Crystal record: Ba2PtCuBiSb (P3m1)

Ba2PtCuBiSb was derived from Ba2PtCuSb2 (P-6m2) by making a 2 + 2 superlattice of Sb and Bi (0001) planes.

Method
The geometry is from r2SCAN (VASP, 520 eV cutoff) under symmetry constraints. Single-point runs followed with MGGAC (VASP). Values from PBEsol (VASP) and the machine-learned potential PET-MAD-S 1.6 follow a separate relaxation.

Computing times, on virtual CPUs of a shared AMD EPYC server
Method | k-points | One run
r2SCAN (VASP) | 8×8×2 | not given
r2SCAN (GPAW) | 8×8×2 | 21 min on 8 CPUs
PBEsol (VASP) | 8×8×2 | not given
MGGAC (VASP) | 8×8×2 | not given
PET-MAD-S 1.6 | n/a | under 1 s on 1 CPU
One run is the wall time to compute the 12-atom cell from scratch, at fixed geometry with those k-points, plus any analysis of its bands, orbitals and charges, which differs between methods.

MGGAC is a meta-GGA whose exchange comes from a model hole and depends on the kinetic energy density alone. The density of states is a broadened average over interpolated bands, and can be 20% or more from the value at the Fermi level itself. A review of the runs doubts the density of states from r2SCAN (VASP), PBEsol (VASP) and MGGAC (VASP), as the k-mesh, or the interpolation on it, may be too coarse.

Structure
The crystal is trigonal (P3m1). Its primitive cell in fractional coordinates:
a, b, c = 4.633, 4.633, 19.703 Å; α, β, γ = 90°, 90°, 120°
Cu 0.3333 0.6667 0.249
Cu 0.3333 0.6667 0.7505
Bi 0.6667 0.3333 0.2491
Bi 0.3333 0.6667 0.506
Sb 0.6667 0.3333 0.751
Sb 0.3333 0.6667 0.9978
Ba 0 0 0.1183
Ba 0 0 0.6272
Ba 0 0 0.3796
Ba 0 0 0.8766
Pt 0.6667 0.3333 0.9987
Pt 0.6667 0.3333 0.4962

Properties
Formation energy (eV/atom): r2SCAN gives −0.878, PBEsol gives −0.733, PET-MAD-S 1.6 gives −0.885
Volume per atom (Å³): r2SCAN gives 30.52, PBEsol gives 29.42, PET-MAD-S 1.6 gives 30.37
Bulk modulus (GPa): PET-MAD-S 1.6 gives 51
Density of states within 0.4 eV of E_F (states/eV per atom): r2SCAN gives 0.46, PBEsol gives 0.50, MGGAC gives 0.36

It has no band gap in r2SCAN.

Stability
At 0 K, PET-MAD-S 1.6 finds no imaginary vibration in a supercell of 48 atoms.